Relaxed structures from a DFT study of S on F's site in YOF (R-3m)

They can include metastable forms and reference structures, such as a clean host or a free molecule. Learned potentials proposed many of the starting structures, and made any amorphous part.

A periodic cell (F43O44SY44, charge -1), relaxed in r2SCAN:
132
Lattice="-1.8981 -1.0959 12.5995 -11.3886 2.1917 -6.2998 3.7962 -10.9587 -6.2998" pbc="T T T"
O -7.593 -8.762 -10.469
O -5.69 -7.663 -8.663
O -7.59 -4.324 -8.659
Y -7.592 -8.766 -8.226
Y -3.804 -8.777 -8.056
Y -5.711 -5.478 -8.056
F -7.587 -6.36 -7.113
F -1.917 -9.851 -6.983
F -3.816 -6.584 -6.993
F -9.479 -3.322 -6.968
S -7.593 -8.762 -5.717
F -3.804 -8.764 -5.584
F -0.016 -8.753 -5.62
F -9.481 -5.487 -5.573
F -5.693 -5.484 -5.583
F -1.915 -5.469 -5.612
F -7.578 -2.193 -5.627
F -9.454 1.078 -5.619
Y -1.899 -9.854 -4.561
Y 1.878 -9.842 -4.61
Y -0.007 -6.561 -4.563
Y -9.486 -3.288 -4.559
Y -5.682 -3.291 -4.565
Y -7.569 -0.01 -4.583
Y -5.653 -9.876 -4.478
Y -3.799 -6.577 -4.541
Y -7.59 -6.525 -4.479
O -1.89 -7.666 -3.999
O 1.889 -7.651 -4.032
O -3.789 -4.38 -3.995
O -7.587 -4.321 -3.978
O -9.478 -1.098 -4.03
O -5.659 -1.11 -4.033
O -5.621 -7.623 -3.885
O 1.899 -9.852 -2.362
O -11.387 -0.001 -2.364
O -7.534 -0.025 -2.358
O -1.883 -9.853 -2.281
O 0.005 -6.573 -2.289
O -9.501 -3.271 -2.282
O -5.683 -3.281 -2.281
O -1.891 -3.296 -2.273
O -3.803 0.015 -2.278
O -5.664 -9.868 -2.234
O -3.746 -6.554 -2.244
O -7.59 -6.543 -2.233
Y 1.922 -7.667 -1.751
Y -9.482 -1.069 -1.754
Y -5.666 -7.653 -1.703
Y -1.876 -7.67 -1.72
Y -9.511 -7.644 -1.7
Y -7.594 -4.351 -1.718
Y -3.785 -4.382 -1.723
Y 0.006 -4.395 -1.727
Y -5.686 -1.093 -1.748
Y -1.915 -1.103 -1.715
F -9.314 1.01 -0.833
F -7.587 -8.758 -0.685
F -3.769 -8.762 -0.664
F 0.034 -8.776 -0.683
F -5.683 -5.463 -0.671
F -1.873 -5.474 -0.657
F -9.508 -5.442 -0.686
F -7.6 -2.167 -0.688
F -3.8 -2.198 -0.693
F -0.002 -2.206 -0.68
F 0.016 -10.961 0.715
F -5.679 -7.662 0.695
F -1.881 -7.67 0.694
F -9.496 -7.624 0.681
F -7.601 -4.369 0.672
F -3.792 -4.384 0.687
F 0.013 -4.391 0.687
F -9.492 -1.061 0.702
F -5.692 -1.093 0.667
F -1.931 -1.109 0.667
Y -7.571 -8.751 1.688
Y -3.783 -8.763 1.738
Y -5.693 -5.474 1.73
Y -1.897 -5.481 1.74
Y -9.495 -5.448 1.717
Y -7.595 -2.182 1.73
Y -3.814 -2.197 1.719
Y 0.002 -2.212 1.69
Y 0.011 -8.761 1.763
Y -11.393 -2.168 1.752
O -5.678 -9.861 2.268
O -1.898 -9.86 2.299
O -7.589 -6.559 2.265
O -3.793 -6.574 2.289
O -0.001 -6.562 2.303
O -9.49 -3.251 2.272
O -5.719 -3.3 2.263
O -1.903 -3.291 2.271
O -7.538 -0.021 2.323
O -3.803 0.004 2.272
O 1.827 -9.816 2.417
O -11.387 -0.071 2.415
O -3.852 -2.221 3.945
O -3.797 -8.755 4.006
O -5.688 -5.48 4.001
O -1.909 -5.474 4.008
O -7.581 -2.199 4.015
O -0.046 -8.729 4.056
O -11.389 -2.234 4.052
Y -1.91 -3.267 4.546
Y -3.779 -0.011 4.548
Y -1.912 -9.847 4.57
Y -3.803 -6.57 4.568
Y -0.012 -6.549 4.576
Y -9.485 -3.287 4.56
Y -5.698 -3.297 4.553
Y -11.381 -0.017 4.599
Y -7.562 -0.007 4.584
F -2.061 -1.188 5.458
F -0.021 -10.945 5.618
F -1.927 -7.647 5.636
F -7.593 -4.408 5.612
F -3.785 -4.376 5.615
F -0.011 -4.34 5.61
F -9.463 -1.108 5.612
F -5.669 -1.096 5.618
F -0.014 -6.547 6.982
F -5.687 -3.299 6.964
F -1.905 -3.263 7.014
F -7.571 -0.002 6.985
Y -3.798 -4.384 8.042
Y -5.684 -1.093 8.038
Y -1.935 -1.11 8.128
O -1.905 -5.476 8.598
O -3.845 -2.22 8.626
O -1.918 -1.101 10.37

A periodic cell (F43O44SY44, charge +1), relaxed in r2SCAN:
132
Lattice="-1.8981 -1.0959 12.5995 -11.3886 2.1917 -6.2998 3.7962 -10.9587 -6.2998" pbc="T T T"
O -7.571 -8.745 -10.363
O -5.67 -7.67 -8.614
O -7.583 -4.343 -8.623
Y -7.558 -8.734 -8.154
Y -3.791 -8.801 -8.037
Y -5.71 -5.475 -8.029
F -7.661 -6.412 -7.099
F -1.911 -9.867 -6.956
F -3.833 -6.615 -6.958
F -9.497 -3.291 -6.977
F 0.006 -8.772 -5.608
F -1.928 -5.497 -5.609
F -9.549 -5.396 -5.587
F -7.581 -2.155 -5.632
F -9.465 1.103 -5.627
F -3.821 -8.842 -5.512
F -5.764 -5.493 -5.519
S -7.054 -8.465 -5.423
Y -1.848 -9.885 -4.552
Y 1.9 -9.845 -4.584
Y -3.775 -6.57 -4.633
Y -0.004 -6.576 -4.569
Y -5.667 -3.255 -4.559
Y -9.544 -3.207 -4.562
Y -7.558 -0.004 -4.575
Y -7.805 -6.272 -4.471
O -5.944 -7.822 -4.264
O -1.905 -7.671 -4.021
O 1.899 -7.657 -4.02
O -3.779 -4.402 -4.017
O -7.625 -4.193 -3.952
O -9.496 -1.066 -4.025
O -5.643 -1.096 -4.015
O -3.938 -6.667 -2.409
O -5.621 -9.877 -2.289
O -1.857 -9.855 -2.265
O 1.913 -9.858 -2.325
O -0.026 -6.576 -2.301
O -7.567 -6.515 -2.286
O -9.512 -3.267 -2.27
O -5.662 -3.289 -2.276
O -1.899 -3.298 -2.288
O -11.382 0.025 -2.323
O -7.532 -0.034 -2.341
O -3.776 0.006 -2.265
Y -1.919 -7.681 -1.754
Y 1.895 -7.644 -1.764
Y -3.805 -4.404 -1.75
Y -9.471 -1.086 -1.758
Y 0.044 -10.93 -1.705
Y -5.737 -7.703 -1.664
Y -9.513 -7.645 -1.707
Y -0.009 -4.398 -1.739
Y -7.585 -4.31 -1.68
Y -5.661 -1.097 -1.725
Y -1.885 -1.104 -1.715
F -9.35 0.948 -0.774
F -7.578 -8.759 -0.698
F -3.788 -8.759 -0.668
F 0.02 -8.749 -0.675
F -9.467 -5.453 -0.679
F -5.668 -5.494 -0.668
F -1.973 -5.529 -0.737
F -7.56 -2.187 -0.677
F -3.758 -2.215 -0.681
F 0.011 -2.193 -0.691
F 0.04 -10.965 0.699
F -5.687 -7.677 0.665
F -1.903 -7.666 0.687
F -9.47 -7.647 0.683
F -7.543 -4.387 0.704
F -3.784 -4.391 0.693
F -0.045 -4.384 0.66
F -9.422 -1.193 0.709
F -5.642 -1.134 0.681
F -1.887 -1.088 0.69
Y -7.562 -8.756 1.723
Y -9.478 -5.47 1.738
Y -1.914 -5.471 1.744
Y -11.387 -2.24 1.75
Y -0.003 -2.181 1.715
Y -3.783 -8.774 1.755
Y -0.049 -8.739 1.753
Y -5.665 -5.491 1.764
Y -7.51 -2.283 1.777
Y -3.757 -2.189 1.755
Y -9.324 0.75 1.824
O -5.678 -9.865 2.289
O -1.897 -9.863 2.31
O 1.83 -9.788 2.346
O -7.574 -6.572 2.298
O -3.792 -6.59 2.308
O -0.025 -6.545 2.308
O -9.459 -3.285 2.301
O -5.619 -3.312 2.344
O -1.883 -3.286 2.3
O -11.354 -0.094 2.338
O -3.772 -0.003 2.304
O -7.436 -0.135 2.365
O -3.796 -8.774 4.031
O -0.026 -8.739 4.048
O -5.68 -5.495 4.04
O -1.904 -5.464 4.021
O -11.388 -2.229 4.034
O -7.545 -2.244 4.063
O -3.722 -2.158 4.077
Y -1.901 -9.857 4.588
Y -3.787 -6.581 4.581
Y -0.007 -6.555 4.58
Y -9.474 -3.296 4.58
Y -5.641 -3.307 4.614
Y -1.856 -3.284 4.589
Y -11.372 -0.038 4.588
Y -7.511 -0.044 4.637
F 0.018 -10.948 5.618
F -1.913 -7.657 5.639
F -3.773 -4.398 5.637
F 0.009 -4.345 5.636
F -9.459 -1.08 5.6
F -5.655 -1.092 5.643
F -7.567 -4.427 5.659
F -1.646 -0.952 5.77
F 0.008 -6.572 6.987
F -5.654 -3.283 7.005
F -1.902 -3.252 7
F -7.564 -0.001 7
Y -3.779 -4.372 8.046
Y -5.655 -1.091 8.059
Y -1.871 -1.082 8.115
O -1.902 -5.488 8.582
O -3.767 -2.183 8.629
O -1.861 -1.08 10.343

A periodic cell (F43O44SY44, charge +3), relaxed in r2SCAN:
132
Lattice="-1.8981 -1.0959 12.5995 -11.3886 2.1917 -6.2998 3.7962 -10.9587 -6.2998" pbc="T T T"
O -7.595 -8.736 -10.336
O -5.695 -7.668 -8.578
O -7.584 -4.441 -8.528
Y -7.601 -8.751 -8.13
Y -3.79 -8.733 -8.028
Y -5.66 -5.476 -8.045
F -3.794 -6.583 -6.972
F -1.952 -9.812 -6.932
F -7.603 -6.715 -6.853
F -9.493 -3.355 -6.926
F -7.57 -2.058 -5.651
F 0.014 -8.78 -5.627
F -1.875 -5.516 -5.631
F -9.49 1.122 -5.641
F -3.958 -8.738 -5.472
F -9.545 -5.498 -5.533
F -5.648 -5.497 -5.535
Y -7.594 -6.044 -4.662
Y -1.884 -9.882 -4.556
Y 1.879 -9.852 -4.574
Y 0.026 -6.612 -4.568
Y -3.679 -6.524 -4.636
Y -9.567 -3.147 -4.575
Y -7.61 0.05 -4.555
Y -5.633 -3.127 -4.547
O -6.297 -7.864 -4.21
O -8.946 -7.813 -4.146
O -1.891 -7.67 -4.034
O 1.91 -7.676 -3.991
O -3.779 -4.378 -4.024
O -7.597 -4.057 -4.023
O -9.515 -1.036 -4.021
O -5.695 -0.999 -3.962
S -7.618 -8.597 -3.553
O -5.695 -9.838 -2.369
O -3.95 -6.654 -2.44
O -7.567 -6.311 -2.352
O -1.903 -9.855 -2.287
O 1.891 -9.863 -2.294
O -0.017 -6.618 -2.285
O -1.9 -3.303 -2.274
O -9.529 -3.232 -2.291
O -5.65 -3.221 -2.283
O -11.408 0.012 -2.329
O -3.786 0.047 -2.257
O -7.651 0.053 -2.243
Y -1.947 -7.682 -1.771
Y 0.002 -10.93 -1.722
Y 1.876 -7.682 -1.745
Y -3.816 -4.37 -1.744
Y -0.021 -4.426 -1.731
Y -7.584 -4.23 -1.689
Y -9.531 -1.066 -1.735
Y -1.913 -1.101 -1.71
Y -5.697 -1.037 -1.686
Y -9.424 -7.623 -1.618
Y -5.763 -7.632 -1.627
F -0.018 -8.778 -0.668
F -3.841 -8.736 -0.697
F -9.474 -5.458 -0.67
F -5.661 -5.462 -0.673
F -1.99 -5.541 -0.744
F -3.78 -2.17 -0.679
F 0 -2.16 -0.717
F -7.553 -2.142 -0.675
F -7.59 -8.715 -0.611
F -9.734 1.151 -0.533
F -0.055 -4.35 0.647
F -1.915 -7.669 0.668
F -9.485 -7.642 0.685
F -5.692 -7.644 0.677
F -7.551 -4.37 0.69
F -3.796 -4.359 0.68
F -9.427 -1.215 0.66
F -5.666 -1.094 0.705
F -1.904 -1.062 0.684
F 0.147 -10.909 0.84
Y -7.581 -8.757 1.749
Y -3.816 -8.75 1.742
Y -0.127 -8.676 1.673
Y -1.935 -5.441 1.716
Y -11.368 -2.374 1.74
Y -0.026 -2.159 1.708
Y -9.422 0.783 1.697
Y -9.465 -5.507 1.764
Y -5.671 -5.461 1.751
Y -7.537 -2.266 1.782
Y -3.78 -2.173 1.751
O -11.384 -0.292 2.245
O -5.696 -9.83 2.305
O -1.908 -9.818 2.289
O -7.57 -6.57 2.302
O -3.793 -6.568 2.289
O -0.039 -6.533 2.269
O -9.444 -3.353 2.339
O -5.639 -3.284 2.342
O -1.907 -3.274 2.285
O -7.549 -0.083 2.311
O -3.802 0.015 2.318
O 0.149 -8.817 3.883
O -3.788 -8.768 4.017
O -5.687 -5.482 4.018
O -1.893 -5.474 3.995
O -11.386 -2.29 4.068
O -7.558 -2.209 4.071
O -3.735 -2.151 4.083
Y -3.778 -6.566 4.549
Y 0.018 -6.566 4.54
Y -1.865 -9.845 4.563
Y -9.464 -3.318 4.613
Y -5.655 -3.288 4.608
Y -1.876 -3.309 4.553
Y -11.387 -0.105 4.554
Y -7.577 -0.008 4.598
F 0.06 -10.915 5.605
F -1.83 -7.699 5.559
F -3.823 -4.416 5.619
F -0.016 -4.388 5.631
F -9.492 -1.023 5.573
F -7.571 -4.427 5.673
F -5.634 -1.023 5.676
F -1.642 -1.005 5.793
F 0.016 -6.644 6.969
F -1.968 -3.373 6.953
F -5.696 -3.229 7
F -7.599 0.03 6.988
Y -3.799 -4.429 8.047
Y -1.967 -1.388 8
Y -5.699 -1.048 8.062
O -1.914 -5.538 8.599
O -3.847 -2.249 8.614
O -1.892 -1.075 10.244

A periodic cell (F43O44SY44, atomic moments summing to 0.8 μB), relaxed in r2SCAN:
132
Lattice="-1.8981 -1.0959 12.5995 -11.3886 2.1917 -6.2998 3.7962 -10.9587 -6.2998" pbc="T T T"
O -7.594 -8.77 -10.452
O -5.697 -7.679 -8.656
O -7.595 -4.38 -8.605
Y -7.6 -8.774 -8.241
Y -3.794 -8.782 -8.066
Y -5.705 -5.496 -8.039
F -1.919 -9.855 -6.98
F -7.595 -6.565 -7.026
F -3.818 -6.597 -6.984
F -9.486 -3.268 -7.003
S -7.593 -8.939 -5.651
F -9.465 1.089 -5.651
F -3.772 -8.766 -5.573
F -0.006 -8.756 -5.621
F -9.47 -5.47 -5.599
F -5.715 -5.493 -5.593
F -1.912 -5.47 -5.612
F -7.59 -2.201 -5.626
Y -1.863 -9.857 -4.562
Y 1.878 -9.844 -4.615
Y 0.002 -6.56 -4.566
Y -9.492 -3.282 -4.565
Y -5.692 -3.294 -4.569
Y -7.583 -0.013 -4.588
Y -5.508 -9.862 -4.466
Y -3.781 -6.566 -4.547
Y -7.593 -6.531 -4.473
O -1.88 -7.663 -3.998
O 1.893 -7.655 -4.029
O -7.597 -4.351 -3.981
O -3.8 -4.385 -4
O -9.487 -1.093 -4.032
O -5.683 -1.116 -4.031
O -5.621 -7.631 -3.915
O 1.9 -9.855 -2.36
O -11.387 0.001 -2.355
O -7.545 -0.026 -2.356
O -5.647 -9.879 -2.251
O -1.88 -9.849 -2.279
O -7.595 -6.558 -2.252
O -3.755 -6.56 -2.254
O 0.015 -6.566 -2.29
O -9.502 -3.273 -2.288
O -5.695 -3.289 -2.285
O -1.894 -3.301 -2.283
O -3.82 0.013 -2.274
Y -9.479 -1.072 -1.755
Y -5.662 -7.651 -1.707
Y -1.874 -7.664 -1.723
Y 1.908 -7.676 -1.742
Y -9.523 -7.641 -1.707
Y -7.6 -4.356 -1.715
Y -3.793 -4.386 -1.724
Y 0.008 -4.375 -1.747
Y -5.699 -1.1 -1.742
Y -1.944 -1.118 -1.698
F -9.299 1.014 -0.804
F -7.591 -8.759 -0.708
F -3.776 -8.765 -0.668
F 0.033 -8.776 -0.679
F -9.509 -5.458 -0.685
F -5.691 -5.476 -0.677
F -1.873 -5.47 -0.672
F -7.605 -2.179 -0.683
F -3.803 -2.209 -0.695
F 0.002 -2.198 -0.693
F -0.02 -10.963 0.713
F -5.69 -7.669 0.686
F -1.89 -7.665 0.687
F -9.494 -7.642 0.673
F -7.606 -4.384 0.677
F -3.798 -4.392 0.683
F 0.008 -4.385 0.676
F -9.469 -1.068 0.728
F -5.688 -1.107 0.668
F -1.928 -1.112 0.665
Y -7.57 -8.754 1.688
Y -3.789 -8.76 1.734
Y -9.496 -5.469 1.73
Y -5.698 -5.486 1.735
Y -1.903 -5.478 1.732
Y -11.39 -2.166 1.704
Y -7.588 -2.21 1.735
Y -3.819 -2.208 1.72
Y -0.004 -2.221 1.684
Y -0.014 -8.744 1.752
O -5.684 -9.863 2.264
O -1.907 -9.86 2.296
O -7.596 -6.571 2.278
O -3.796 -6.575 2.288
O -0.003 -6.56 2.292
O -9.504 -3.28 2.285
O -5.719 -3.316 2.271
O -1.906 -3.291 2.271
O -7.493 -0.043 2.334
O -3.792 -0.004 2.271
O -11.39 0.065 2.28
O 1.82 -9.816 2.38
O -3.856 -2.223 3.949
O -3.797 -8.756 4.003
O -0.043 -8.732 4.042
O -5.698 -5.497 4.01
O -1.907 -5.475 4.006
O -7.592 -2.212 4.017
O -11.388 -2.136 3.975
Y -1.919 -3.27 4.543
Y -3.791 -0.014 4.539
Y -1.917 -9.85 4.567
Y -3.8 -6.574 4.566
Y -0.014 -6.552 4.57
Y -9.495 -3.283 4.556
Y -5.704 -3.311 4.56
Y -11.385 0.028 4.582
Y -7.545 -0.023 4.602
F -2.066 -1.17 5.461
F -0.02 -10.949 5.611
F -1.921 -7.652 5.634
F -7.607 -4.41 5.611
F -3.79 -4.38 5.613
F -0.012 -4.329 5.616
F -9.479 -1.11 5.604
F -5.678 -1.104 5.619
F -0.007 -6.54 6.976
F -5.703 -3.307 6.963
F -1.932 -3.248 7.026
F -7.584 -0.006 6.983
Y -3.811 -4.396 8.034
Y -5.731 -1.097 8.042
Y -2.084 -1.091 8.139
O -1.893 -5.469 8.582
O -3.897 -2.232 8.634
O -1.943 -1.108 10.349

A periodic cell (F43O44SY44, charge +2, atomic moments summing to 0.8 μB), relaxed in r2SCAN:
132
Lattice="-1.8981 -1.0959 12.5995 -11.3886 2.1917 -6.2998 3.7962 -10.9587 -6.2998" pbc="T T T"
O -7.577 -8.765 -10.39
O -5.689 -7.701 -8.599
O -7.574 -4.383 -8.597
Y -7.586 -8.768 -8.213
Y -3.777 -8.804 -8.05
Y -5.69 -5.493 -8.028
F -3.82 -6.627 -6.956
F -7.604 -6.482 -6.991
F -9.481 -3.264 -6.991
F -1.944 -9.86 -6.93
F 0.016 -8.783 -5.609
F -1.897 -5.493 -5.611
F -9.554 -5.4 -5.607
F -7.574 -2.152 -5.637
F -9.456 1.102 -5.639
S -7.293 -8.66 -5.46
F -3.83 -8.788 -5.425
F -5.721 -5.574 -5.431
Y 1.902 -9.846 -4.598
Y 0.038 -6.578 -4.565
Y -3.678 -6.535 -4.64
Y -5.666 -3.268 -4.553
Y -9.543 -3.212 -4.566
Y -7.567 -0.01 -4.581
Y -1.823 -9.89 -4.545
O -6.204 -7.994 -4.465
Y -7.807 -6.29 -4.513
O -1.855 -7.665 -4.012
O 1.917 -7.666 -4.019
O -3.753 -4.396 -4.011
O -7.635 -4.227 -3.974
O -9.496 -1.074 -4.03
O -5.663 -1.112 -4.005
O -3.955 -6.695 -2.445
O -1.858 -9.861 -2.268
O 1.925 -9.856 -2.327
O -5.6 -9.831 -2.346
O 0.007 -6.58 -2.288
O -7.519 -6.549 -2.325
O -9.5 -3.268 -2.271
O -5.667 -3.308 -2.28
O -1.887 -3.31 -2.276
O -11.366 0.017 -2.32
O -7.541 -0.037 -2.342
O -3.8 0.002 -2.245
Y -1.894 -7.691 -1.751
Y 1.908 -7.658 -1.752
Y -9.463 -1.093 -1.759
Y 0.042 -10.942 -1.707
Y -9.505 -7.656 -1.713
Y -3.801 -4.409 -1.745
Y 0.009 -4.39 -1.746
Y -7.579 -4.334 -1.692
Y -5.676 -1.11 -1.714
Y -1.913 -1.123 -1.684
Y -5.712 -7.7 -1.59
F -1.977 -5.549 -0.752
F -7.576 -8.77 -0.702
F -3.778 -8.762 -0.654
F 0.023 -8.773 -0.675
F -9.442 -5.478 -0.697
F -5.653 -5.509 -0.656
F -7.557 -2.203 -0.673
F -3.768 -2.237 -0.685
F 0.026 -2.195 -0.692
F -9.288 0.96 -0.702
F 0.009 -10.981 0.715
F -9.456 -7.657 0.681
F -5.685 -7.689 0.685
F -1.892 -7.674 0.69
F -7.538 -4.41 0.703
F -3.775 -4.4 0.697
F -0.045 -4.396 0.65
F -9.421 -1.216 0.713
F -5.629 -1.144 0.685
F -1.896 -1.105 0.687
Y -7.56 -8.77 1.728
Y -9.463 -5.489 1.745
Y -1.907 -5.479 1.741
Y -11.377 -2.236 1.728
Y 0.001 -2.205 1.696
Y -3.772 -8.781 1.764
Y -0.056 -8.741 1.755
Y -5.655 -5.497 1.777
Y -7.501 -2.313 1.777
Y -3.756 -2.203 1.76
Y -9.245 0.743 1.764
O -5.676 -9.868 2.294
O -1.898 -9.871 2.318
O 1.83 -9.811 2.344
O -7.562 -6.592 2.311
O -3.783 -6.597 2.308
O -0.015 -6.552 2.308
O -9.46 -3.307 2.308
O -5.617 -3.326 2.35
O -1.875 -3.294 2.305
O -11.361 0.003 2.278
O -3.76 -0.008 2.31
O -7.417 -0.161 2.356
O -3.786 -8.778 4.034
O -0.014 -8.75 4.044
O -5.671 -5.507 4.048
O -1.893 -5.47 4.017
O -11.375 -2.172 3.991
O -7.546 -2.262 4.07
O -3.728 -2.168 4.073
Y -1.895 -9.863 4.594
Y -3.768 -6.584 4.574
Y 0.005 -6.562 4.577
Y -9.472 -3.301 4.577
Y -5.639 -3.317 4.623
Y -1.858 -3.292 4.585
Y -11.367 -0.002 4.569
Y -7.51 -0.049 4.629
F 0.023 -10.955 5.62
F -1.894 -7.663 5.642
F -3.762 -4.402 5.641
F 0.004 -4.341 5.637
F -9.461 -1.056 5.575
F -5.661 -1.097 5.642
F -7.573 -4.477 5.679
F -1.703 -0.978 5.746
F 0.036 -6.57 6.982
F -5.67 -3.293 7.003
F -1.918 -3.246 7.021
F -7.572 -0.009 7
Y -3.777 -4.383 8.05
Y -5.703 -1.098 8.068
Y -2.023 -1.122 8.129
O -1.881 -5.489 8.58
O -3.835 -2.21 8.649
O -1.893 -1.101 10.336

A periodic cell (F43O44SY44, charge +5), relaxed in r2SCAN:
132
Lattice="-1.8981 -1.0959 12.5995 -11.3886 2.1917 -6.2998 3.7962 -10.9587 -6.2998" pbc="T T T"
O -7.617 -8.753 -10.333
O -5.708 -7.673 -8.586
O -7.586 -4.401 -8.552
Y -7.618 -8.777 -8.144
Y -5.646 -5.463 -8.091
Y -3.82 -8.743 -8.009
F -7.604 -6.641 -7.04
F -3.793 -6.582 -6.968
F -9.483 -3.294 -6.955
F -1.973 -9.816 -6.919
F -9.501 1.162 -5.657
F -0.009 -8.772 -5.6
F -9.59 -5.488 -5.603
F -5.617 -5.515 -5.577
F -1.862 -5.505 -5.628
F -7.589 -2.128 -5.595
F -3.95 -8.714 -5.436
Y -7.606 -6.016 -4.986
Y 0.044 -6.576 -4.592
Y -3.632 -6.523 -4.639
Y -9.577 -3.14 -4.567
Y -1.868 -9.879 -4.539
Y 1.84 -9.869 -4.521
Y -5.638 -3.144 -4.538
Y -7.622 0.043 -4.55
O -6.405 -7.968 -4.416
O -8.818 -7.936 -4.361
O -1.861 -7.652 -4.024
O 1.905 -7.655 -4.014
O -3.793 -4.396 -4.013
O -7.611 -4.225 -3.967
O -9.535 -1.033 -4.022
O -5.717 -1.03 -3.952
S -7.591 -8.239 -3.458
O -7.563 -6.907 -2.63
O -3.934 -6.692 -2.418
O 1.872 -9.851 -2.283
O -5.613 -9.785 -2.332
O -1.897 -9.849 -2.278
O -0.004 -6.568 -2.303
O -1.911 -3.327 -2.283
O -9.512 -3.225 -2.283
O -5.682 -3.245 -2.271
O -11.431 0.011 -2.337
O -7.661 0.04 -2.233
O -3.818 0.035 -2.243
Y -1.876 -7.672 -1.769
Y 1.856 -7.647 -1.801
Y -3.816 -4.389 -1.748
Y 0 -4.379 -1.749
Y -7.598 -4.17 -1.668
Y -1.967 -1.149 -1.699
Y -9.553 -1.044 -1.738
Y -5.717 -1.037 -1.677
Y -9.677 -7.756 -1.421
Y -5.508 -7.769 -1.412
F -9.277 -5.573 -0.815
F -5.886 -5.586 -0.811
F -0.035 -8.761 -0.672
F -7.594 -8.655 -0.655
F -1.984 -5.537 -0.746
F -7.582 -2.169 -0.676
F -3.798 -2.216 -0.687
F -0.006 -2.132 -0.735
F -3.733 -8.776 -0.601
F -9.708 1.158 -0.541
F -3.889 -4.437 0.619
F -0.049 -4.355 0.641
F -1.919 -7.648 0.699
F -7.569 -4.352 0.694
F -9.439 -1.181 0.683
F -5.673 -1.107 0.695
F -1.93 -1.082 0.687
F -9.53 -7.655 0.761
F -5.659 -7.674 0.768
F 0.139 -10.866 0.893
Y -0.179 -8.672 1.675
Y -1.942 -5.451 1.712
Y -11.364 -2.253 1.726
Y -0.052 -2.169 1.688
Y -9.338 0.801 1.7
Y -7.598 -8.776 1.777
Y -3.815 -8.768 1.819
Y -9.463 -5.459 1.786
Y -5.678 -5.456 1.774
Y -7.529 -2.262 1.798
Y -3.804 -2.184 1.753
O -11.391 0.026 2.21
O -5.709 -9.847 2.33
O -1.931 -9.826 2.323
O -7.575 -6.567 2.284
O -3.795 -6.569 2.311
O -0.023 -6.537 2.282
O -9.467 -3.293 2.346
O -5.653 -3.296 2.348
O -1.938 -3.295 2.265
O -7.513 -0.098 2.335
O -3.815 -0.005 2.334
O 0.129 -8.843 3.902
O -5.68 -5.478 4.018
O -1.882 -5.478 3.998
O -11.389 -2.149 4
O -3.808 -8.765 4.058
O -7.554 -2.216 4.09
O -3.758 -2.163 4.076
Y 0.007 -6.548 4.539
Y -1.896 -3.307 4.546
Y -1.933 -9.854 4.594
Y -3.772 -6.557 4.56
Y -9.482 -3.275 4.61
Y -5.656 -3.296 4.625
Y -11.393 0.005 4.554
Y -7.533 -0.044 4.625
Y -3.797 0.013 4.593
F -1.807 -7.692 5.574
F -3.809 -4.41 5.635
F -0.015 -4.362 5.625
F -9.51 -1.026 5.585
F -0.06 -10.956 5.684
F -7.604 -4.44 5.682
F -5.621 -1.026 5.707
F -1.724 -1.004 5.767
F 0.118 -6.604 6.929
F -5.723 -3.257 7.01
F -1.942 -3.347 6.982
F -7.614 0.007 7.014
Y -3.807 -4.437 8.037
Y -2.059 -1.369 7.999
Y -5.738 -1.061 8.08
O -1.869 -5.497 8.571
O -3.893 -2.272 8.622
O -1.983 -1.018 10.272
